Relaxed structures: CdTe

A uniaxial stress strained CdTe along [111]. Positive strain is tensile. The atoms and the rest of the lattice relaxed, so that the only stress is the imposed one.

CdTe (F-43m), -1.5% uniaxial strain along [111], relaxed in PBE:
{"group": "R3m", "cell": {"a": 4.7, "c": 11.291}, "sites": [["Cd", "3a", 0, 0, 0.9988], ["Te", "3a", 0, 0, 0.2512]]}

CdTe (F-43m), -3% uniaxial strain along [111], relaxed in PBE:
{"group": "R3m", "cell": {"a": 4.72, "c": 11.119}, "sites": [["Cd", "3a", 0, 0, 0.9974], ["Te", "3a", 0, 0, 0.2526]]}

CdTe (F-43m), -4.5% uniaxial strain along [111], relaxed in PBE:
{"group": "R3m", "cell": {"a": 4.741, "c": 10.947}, "sites": [["Cd", "3a", 0, 0, 0.0041], ["Te", "3a", 0, 0, 0.7459]]}

CdTe (F-43m), -4.5% uniaxial strain along [111], other dimensions held, relaxed in PBE:
{"group": "R3m", "cell": {"a": 4.68, "c": 10.947}, "sites": [["Cd", "3a", 0, 0, 0.0034], ["Te", "3a", 0, 0, 0.7466]]}
